Relaxed structures: Fe2Co3Pt3

Biaxial strain was applied to Fe2Co3Pt3 in the (001) plane. Positive strain is tensile. The atoms and the rest of the lattice relaxed, so that the only stress is the imposed one.

Fe2Co3Pt3 (P-4m2), -1.6% biaxial strain in the (001) plane, spin-polarized, relaxed in PBE (Quantum ESPRESSO):
{"group": "P-4m2", "cell": {"a": 3.683, "c": 7.627}, "sites": [["Co", "1b", 0.5, 0.5, 0], ["Co", "2g", 0, 0.5, 0.2404], ["Fe", "1a", 0, 0, 0], ["Fe", "1d", 0, 0, 0.5], ["Pt", "1c", 0.5, 0.5, 0.5], ["Pt", "2g", 0, 0.5, 0.7605]]}

Fe2Co3Pt3 (P-4m2), -0.8% biaxial strain in the (001) plane, spin-polarized, relaxed in PBE (Quantum ESPRESSO):
{"group": "P-4m2", "cell": {"a": 3.713, "c": 7.56}, "sites": [["Co", "1b", 0.5, 0.5, 0], ["Co", "2g", 0, 0.5, 0.2401], ["Fe", "1a", 0, 0, 0], ["Fe", "1d", 0, 0, 0.5], ["Pt", "1c", 0.5, 0.5, 0.5], ["Pt", "2g", 0, 0.5, 0.7606]]}

Fe2Co3Pt3 (P-4m2), +0.8% biaxial strain in the (001) plane, spin-polarized, relaxed in PBE (Quantum ESPRESSO):
{"group": "P-4m2", "cell": {"a": 3.772, "c": 7.423}, "sites": [["Co", "1b", 0.5, 0.5, 0], ["Co", "2g", 0, 0.5, 0.2395], ["Fe", "1a", 0, 0, 0], ["Fe", "1d", 0, 0, 0.5], ["Pt", "1c", 0.5, 0.5, 0.5], ["Pt", "2g", 0, 0.5, 0.761]]}

Fe2Co3Pt3 (P-4m2), +1.6% biaxial strain in the (001) plane, spin-polarized, relaxed in PBE (Quantum ESPRESSO):
{"group": "P-4m2", "cell": {"a": 3.802, "c": 7.352}, "sites": [["Co", "1b", 0.5, 0.5, 0], ["Co", "2g", 0, 0.5, 0.239], ["Fe", "1a", 0, 0, 0], ["Fe", "1d", 0, 0, 0.5], ["Pt", "1c", 0.5, 0.5, 0.5], ["Pt", "2g", 0, 0.5, 0.7613]]}

Fe2Co3Pt3 (P-4m2), +1.6% biaxial strain in the (001) plane, other dimensions held, spin-polarized, relaxed in PBE (Quantum ESPRESSO):
{"group": "P-4m2", "cell": {"a": 3.802, "c": 7.492}, "sites": [["Co", "1b", 0.5, 0.5, 0], ["Co", "2g", 0, 0.5, 0.2395], ["Fe", "1a", 0, 0, 0], ["Fe", "1d", 0, 0, 0.5], ["Pt", "1c", 0.5, 0.5, 0.5], ["Pt", "2g", 0, 0.5, 0.7608]]}
